Relaxed structures: In2GaAlP4

In In2GaAlP4, one Ga atom in 4 was replaced by Fe, Ge or Pb. All runs used one cell of 32 atoms, in which the atoms and the lattice relaxed.

Fe substituting for Ga in In2GaAlP4 (P3m1), 1 in 4, spin-polarized, relaxed in PBE (Quantum ESPRESSO):
{"group": "P3m1", "cell": {"a": 8.085, "c": 13.307}, "sites": [["Al", "1b", "1/3", "2/3", 0.9922], ["Al", "3d", 0.3326, 0.1663, 0.9914], ["Fe", "1a", 0, 0, 0.757], ["Ga", "3d", 0.5006, 0.0012, 0.7574], ["In", "1a", 0, 0, 0.2438], ["In", "1b", "1/3", "2/3", 0.5083], ["In", "3d", 0.3331, 0.1665, 0.5101], ["In", "3d", 0.5002, 0.0004, 0.2436], ["P", "1a", 0, 0, 0.4363], ["P", "1a", 0, 0, 0.9345], ["P", "1b", "1/3", "2/3", 0.1714], ["P", "1b", "1/3", "2/3", 0.7016], ["P", "3d", 0, 0.5, 0.9381], ["P", "3d", 0.3277, 0.1638, 0.704], ["P", "3d", 0.333, 0.1665, 0.1705], ["P", "3d", 0.5003, 0.0007, 0.4365]]}

Ge substituting for Ga in In2GaAlP4 (P3m1), 1 in 4, spin-polarized, relaxed in PBE (Quantum ESPRESSO):
{"group": "P3m1", "cell": {"a": 8.129, "c": 13.28}, "sites": [["Al", "1b", "1/3", "2/3", 0.9935], ["Al", "3d", 0.3339, 0.1669, 0.9913], ["Ga", "3d", 0.0006, 0.5003, 0.7589], ["Ge", "1a", 0, 0, 0.754], ["In", "1a", 0, 0, 0.2442], ["In", "1b", "1/3", "2/3", 0.5075], ["In", "3d", 0.3345, 0.1672, 0.5081], ["In", "3d", 0.5004, 0.0008, 0.2427], ["P", "1a", 0, 0, 0.4379], ["P", "1a", 0, 0, 0.9375], ["P", "1b", "1/3", "2/3", 0.1723], ["P", "1b", "1/3", "2/3", 0.702], ["P", "3d", 0.0007, 0.5003, 0.9393], ["P", "3d", 0.3323, 0.1661, 0.1708], ["P", "3d", 0.3396, 0.1698, 0.703], ["P", "3d", 0.5, 0.0001, 0.4362]]}

Pb substituting for Ga in In2GaAlP4 (P3m1), 1 in 4, spin-polarized, relaxed in PBE (Quantum ESPRESSO):
{"group": "P3m1", "cell": {"a": 8.183, "c": 13.389}, "sites": [["Al", "1b", "1/3", "2/3", 0.9921], ["Al", "3d", 0.3352, 0.1676, 0.996], ["Ga", "3d", 0.5002, 0.0005, 0.7595], ["In", "1a", 0, 0, 0.2451], ["In", "1b", "1/3", "2/3", 0.51], ["In", "3d", 0.0017, 0.5009, 0.2425], ["In", "3d", 0.3391, 0.1696, 0.5032], ["P", "1a", 0, 0, 0.4393], ["P", "1a", 0, 0, 0.9532], ["P", "1b", "1/3", "2/3", 0.1702], ["P", "1b", "1/3", "2/3", 0.704], ["P", "3d", 0.0043, 0.5021, 0.4342], ["P", "3d", 0.3337, 0.1669, 0.1741], ["P", "3d", 0.3662, 0.1831, 0.6956], ["P", "3d", 0.5004, 0.0008, 0.9398], ["Pb", "1a", 0, 0, 0.7514]]}
